Ca4CuSe5 (Immm)

This crystal was derived from Mg4CuO5 (Immm) by replacing O by Se, then replacing Mg by Ca.

Method
r2SCAN: meta-GGA DFT (VASP), gave the structure
HSE06: hybrid DFT (VASP), at the r2SCAN geometry
PBEsol: plane-wave DFT (GPAW), relaxed for itself
PET-MAD-S 1.6: machine-learned potential, relaxed for itself

Computing times, on virtual CPUs of a shared Intel Xeon server
Method | k-points | One run
r2SCAN (VASP) | 8×8×8 | not given
r2SCAN (GPAW) | 8×8×8 | 2.2 h on 8 CPUs
PBEsol (GPAW) | 8×8×8 | 16 min on 8 CPUs
TASK (VASP) | 8×8×8 | not given
HSE06 (VASP) | 8×8×8 | not given
PET-MAD-S 1.6 | n/a | under 1 s on 1 CPU
PBEsol+DMFT (w2dynamics) | 8×8×8 | not given
One run is the wall time to compute the 10-atom cell from scratch, at fixed geometry with those k-points, plus any analysis of its bands, orbitals and charges, which differs between methods. HSE06 (VASP) takes its exact exchange from every second k-point along each axis. DMFT's k-points and times are for primitive cells, which can have fewer atoms, and one run covers its bands and all the iterations of its loop.

A machine-learned potential finds that this structure, once disturbed, distorts and gains at least 18 meV per atom. HSE06 tends to make a metal's bands too wide and its moments too large, so a GGA is often nearer to measurement. The density of states is a broadened average over interpolated bands, and can be 20% or more from the value at the Fermi level itself.

Structure
The crystal is orthorhombic (Immm). Its primitive cell in POSCAR format:
Ca4CuSe5
1.0
-4.0841 0 0
0 5.8492 0
2.0421 -2.9246 -10.2584
Se Ca Cu
5 4 1
Direct
0 0.5 0
0.4137 0.9137 0.8274
0.5863 0.0863 0.1726
0.2015 0.7015 0.4029
0.7985 0.2985 0.5971
0.8049 0.8049 0.6099
0.1951 0.1951 0.3901
0.5978 0.5978 0.1956
0.4022 0.4022 0.8044
0 0 0

Properties
Property | Method and value
Formation energy (eV/atom) | r2SCAN gives −1.755, PBEsol gives −1.526, PET-MAD-S 1.6 gives −1.768
Volume per atom (Å³) | r2SCAN gives 24.51, PBEsol gives 23.66, PET-MAD-S 1.6 gives 24.50
Density of states within 0.4 eV of E_F (states/eV per atom) | r2SCAN gives 0.41, HSE06 gives 0.28, PBEsol gives 0.41

It has no band gap in r2SCAN, and the states at the Fermi level are mainly Se p and Cu d. It has none in HSE06 either. Dynamical mean-field theory (PBEsol+DMFT in w2dynamics; U = 9.4 eV and J = 0.98 eV on Cu d; a static U of 3 eV on Se p) describes the paramagnet at 600 K. Such results depend on U and J, and some true Mott insulators stay metals. The paramagnet is a Fermi liquid. It has a mass enhancement of 1.0 and no large unscreened d moment.

Stability
At 0 K, PET-MAD-S 1.6 finds it unstable against strain.